Computed properties of ZrTaNb2N4 (R-3m)

ZrTaNb2N4 was modelled from TiTaNb2N4 (R-3m; itself made from NbN by substitution) by replacing Ti by Zr.

We optimised the atoms and lattice with plane-wave PBEsol in VASP, keeping the symmetry. For comparison we relaxed it with the machine-learned potential MACE-MPA-0.

Computing times, on virtual CPUs of a shared server
Method | k-points | One run
PBEsol (VASP) | 13×13×13 | 98 s on 6 CPUs
MACE-MPA-0 | n/a | under 1 s on 1 CPU
One run is the wall time to compute the 8-atom cell from scratch, at fixed geometry with those k-points, plus any analysis of its bands, orbitals and charges, which differs between methods.

A machine-learned potential finds that this structure, once disturbed, distorts and gains at least 39 meV per atom. The density of states is a broadened average over interpolated bands, and can be 20% or more from the value at the Fermi level itself.

Property | PBEsol | MACE-MPA-0
Formation energy (eV/atom) | −1.377 | −1.146
Volume per atom (Å³) | 10.80 | 11.34
Bulk modulus (GPa) | n/a | 316
Density of states at E_F (states/eV per atom) | 0.39 | n/a

It has no band gap in PBEsol.

At 0 K, MACE-MPA-0 finds it unstable, with imaginary vibration at the zone centre (down to 49i cm⁻¹).

The crystal is trigonal (R-3m). Its primitive cell in extended XYZ format, in Å:
8
Lattice="-3.1271 0 0 1.5636 -2.7082 0 1.5636 0.9027 10.2024" pbc="T T T"
N 0 -1.805 6.305
N 0 0 3.898
N -1.564 -0.903 1.339
N 1.564 -0.903 8.863
Zr 0 0 0
Nb 0 -1.805 2.59
Nb 0 0 7.612
Ta 1.564 -0.903 5.101